Relaxed structures: Sn2TiO4

In Sn2TiO4, one Sn atom in 8 was replaced by Zr, Ta or Ir. All runs used one cell of 28 atoms, in which the atoms and the lattice relaxed.

Zr substituting for Sn in Sn2TiO4 (P42/mbc), 1 in 8, spin-polarized, relaxed in r2SCAN:
28
Lattice="0 0 5.9508 8.4498 -0.0072 0 -0.009 8.4294 0" pbc="T T T"
O 3.014 0.925 0
Zr 1.104 1.58 0
Sn 5.605 2.971 0
O 7.781 2.955 0
O 0.852 5.18 0
Sn 2.948 5.438 0
Sn 7.301 7.14 0
O 5.237 7.463 0
Ti 4.167 8.407 1.424
O 5.445 1.494 1.468
O 1.394 2.717 1.543
O 7.14 5.702 1.484
O 2.902 6.923 1.477
Ti 8.442 4.253 1.576
O 3.116 0.748 2.975
Sn 6.875 1.24 2.975
Sn 2.973 2.856 2.975
O 7.342 3.378 2.975
O 1.129 5.026 2.975
Sn 5.604 5.582 2.975
Sn 1.469 7.173 2.975
O 5.285 7.686 2.975
O 1.394 2.717 4.407
Ti 8.442 4.253 4.375
O 5.445 1.494 4.482
O 7.14 5.702 4.467
O 2.902 6.923 4.474
Ti 4.167 8.407 4.527

Zr substituting for Sn in Sn2TiO4 (P42/mbc), 1 in 8, spin-polarized, relaxed in PBEsol (doubtful):
28
Lattice="0 0 5.9144 7.8683 -0.0021 0 -0.0029 8.7803 0" pbc="T T T"
O 2.815 0.88 0
Zr 0.967 1.691 0
Sn 4.982 2.944 0
O 7.125 3.221 0
O 0.907 5.328 0
Sn 2.979 5.847 0
Sn 6.965 7.448 0
O 4.864 7.859 0
O 6.599 5.865 1.43
O 5.098 1.505 1.517
O 1.343 2.88 1.499
Ti 7.854 4.428 1.51
O 2.658 7.272 1.511
Ti 3.888 8.76 1.487
O 2.795 0.761 2.957
Sn 6.688 1.335 2.957
Sn 2.916 2.911 2.957
O 6.84 3.564 2.957
O 1.038 5.2 2.957
Sn 5.099 5.847 2.957
Sn 1.114 7.404 2.957
O 5.01 8.015 2.957
O 5.098 1.505 4.397
O 1.343 2.88 4.415
Ti 7.854 4.428 4.405
O 2.658 7.272 4.403
Ti 3.888 8.76 4.427
O 6.599 5.865 4.485

Zr substituting for Sn in Sn2TiO4 (P42/mbc), 1 in 8, spin-polarized, relaxed in r2SCAN+D3(BJ):
28
Lattice="0 0 5.9243 8.4352 -0.0085 0 -0.0103 8.342 0" pbc="T T T"
O 3.009 0.919 0
Zr 1.085 1.531 0
O 7.765 2.916 0
Sn 5.594 2.971 0
O 0.845 5.144 0
Sn 2.939 5.352 0
Sn 7.302 7.085 0
O 5.237 7.382 0
Ti 4.161 8.321 1.414
O 5.43 1.495 1.463
O 1.379 2.672 1.541
O 7.134 5.657 1.482
O 2.903 6.835 1.472
Ti 8.428 4.203 1.567
O 3.105 0.736 2.962
Sn 6.861 1.212 2.962
Sn 2.961 2.845 2.962
O 7.313 3.349 2.962
O 1.138 4.969 2.962
Sn 5.596 5.507 2.962
Sn 1.47 7.112 2.962
O 5.285 7.609 2.962
O 1.379 2.672 4.383
Ti 8.428 4.203 4.357
O 7.134 5.657 4.443
O 5.43 1.495 4.461
O 2.903 6.835 4.452
Ti 4.161 8.321 4.51

Ta substituting for Sn in Sn2TiO4 (P42/mbc), 1 in 8, relaxed in r2SCAN:
28
Lattice="0 0 5.9364 7.7301 -0.0078 0 -0.007 9.0709 0" pbc="T T T"
O 2.625 0.858 0
Ta 1.095 1.964 0
Sn 4.929 2.945 0
O 7.043 3.357 0
O 0.92 5.43 0
Sn 2.946 6.108 0
Sn 6.893 7.725 0
O 4.784 8.162 0
O 6.422 5.982 1.449
O 4.998 1.508 1.517
Ti 7.671 4.622 1.524
O 2.572 7.533 1.508
Ti 3.816 9.021 1.518
O 1.338 2.975 1.551
O 2.744 0.787 2.968
Sn 6.675 1.427 2.968
Sn 2.985 2.907 2.968
O 6.726 3.663 2.968
O 0.976 5.402 2.968
Sn 4.928 6.059 2.968
Sn 1.035 7.636 2.968
O 4.906 8.234 2.968
O 4.998 1.508 4.42
O 1.338 2.975 4.386
Ti 7.671 4.622 4.412
O 2.572 7.533 4.429
Ti 3.816 9.021 4.419
O 6.422 5.982 4.487

Ta substituting for Sn in Sn2TiO4 (P42/mbc), 1 in 8, relaxed in r2SCAN+D3(BJ):
28
Lattice="0 0 5.8977 7.6457 -0.0167 0 -0.0175 9.0416 0" pbc="T T T"
O 2.577 0.84 0
Ta 1.034 1.927 0
Sn 4.842 2.944 0
O 6.942 3.333 0
O 0.927 5.407 0
Sn 2.942 6.071 0
Sn 6.846 7.726 0
O 4.753 8.141 0
O 6.345 5.961 1.434
O 4.93 1.52 1.519
O 1.321 2.954 1.526
Ti 7.582 4.598 1.514
O 2.533 7.496 1.497
Ti 3.761 8.988 1.505
O 2.688 0.778 2.949
Sn 6.621 1.409 2.949
Sn 2.976 2.893 2.949
O 6.636 3.635 2.949
O 0.983 5.386 2.949
Sn 4.854 6.037 2.949
Sn 0.993 7.605 2.949
O 4.866 8.21 2.949
O 4.93 1.52 4.379
O 1.321 2.954 4.371
Ti 7.582 4.598 4.384
O 2.533 7.496 4.401
Ti 3.761 8.988 4.392
O 6.345 5.961 4.464

Ir substituting for Sn in Sn2TiO4 (P42/mbc), 1 in 8, spin-polarized, relaxed in r2SCAN:
28
Lattice="-0.0728 0.0273 6.0917 7.973 0.0681 -0.0919 0.0687 8.69 0.0399" pbc="T T T"
Ir 1.204 2.231 0.016
Sn 5.089 2.837 0.005
Sn 6.999 7.276 0.011
O 2.975 1.151 0.143
O 0.88 5.329 0.118
Ti 3.895 0.079 1.341
O 6.559 5.692 1.408
O 5.392 1.366 1.486
Ti 7.975 4.407 1.486
O 2.757 7.245 1.523
O 0.849 2.488 1.912
Sn 2.79 2.902 2.735
Sn 1.227 7.397 2.949
O 2.9 0.798 2.955
O 1.005 5.17 2.961
Sn 6.767 1.438 3.124
O 6.898 3.655 3.14
Sn 5.235 5.664 3.093
O 5.007 7.868 3.1
O 1.597 3.121 4.421
Ti 4.003 8.67 4.4
O 5.085 1.528 4.496
O 6.772 5.925 4.509
Ti 0.07 4.361 4.574
O 2.566 7.342 4.568
O 7.261 3.305 5.965
O 4.774 7.804 6.035
Sn 2.928 5.889 6.064

Ir substituting for Sn in Sn2TiO4 (P42/mbc), 1 in 8, spin-polarized, relaxed in PBEsol:
28
Lattice="-0.0871 0.0479 6.0702 7.7947 0.09 -0.1123 0.0918 8.6404 0.0694" pbc="T T T"
Ir 1.177 2.298 0.029
Sn 4.89 2.835 0.01
Sn 6.941 7.241 0.011
O 2.903 1.189 0.148
O 0.871 5.332 0.146
Ti 3.833 0.071 1.355
O 6.368 5.651 1.387
O 5.317 1.348 1.482
Ti 7.764 4.364 1.499
O 2.75 7.178 1.554
O 0.714 2.353 1.917
Sn 2.747 2.902 2.655
O 2.777 0.797 2.905
O 1.033 5.116 2.931
Sn 1.158 7.341 2.921
Sn 6.669 1.46 3.137
O 6.745 3.669 3.147
Sn 5.095 5.643 3.118
O 4.912 7.861 3.111
O 4.908 1.605 4.423
O 6.688 5.966 4.444
Ti 3.893 8.666 4.412
O 1.735 3.206 4.471
Ti 0.134 4.341 4.607
O 2.455 7.354 4.581
O 7.049 3.353 5.936
Sn 2.909 5.874 6.041
O 4.674 7.803 6.01

Ir substituting for Sn in Sn2TiO4 (P42/mbc), 1 in 8, spin-polarized, relaxed in r2SCAN+D3(BJ):
28
Lattice="-0.074 0.0226 6.0466 7.8577 0.0715 -0.0943 0.0719 8.6236 0.0332" pbc="T T T"
Ir 1.196 2.188 0.002
Sn 4.985 2.827 0.035
Sn 6.948 7.248 0.001
O 2.97 1.1 0.101
O 0.873 5.291 0.112
O 6.435 5.657 1.386
Ti 3.964 8.657 1.412
O 5.374 1.327 1.478
Ti 7.818 4.35 1.478
O 2.763 7.135 1.52
O 0.788 2.41 1.898
Sn 2.752 2.894 2.663
O 2.821 0.793 2.907
O 1.009 5.117 2.917
Sn 1.183 7.34 2.879
Sn 6.706 1.419 3.145
O 6.787 3.629 3.111
Sn 5.121 5.647 3.086
O 4.921 7.835 3.093
O 4.972 1.577 4.437
O 1.648 3.129 4.403
O 6.698 5.912 4.448
Ti 3.879 8.663 4.417
Ti 0.096 4.339 4.543
O 2.465 7.312 4.541
O 7.145 3.272 5.9
Sn 2.91 5.821 5.975
O 4.726 7.731 5.97
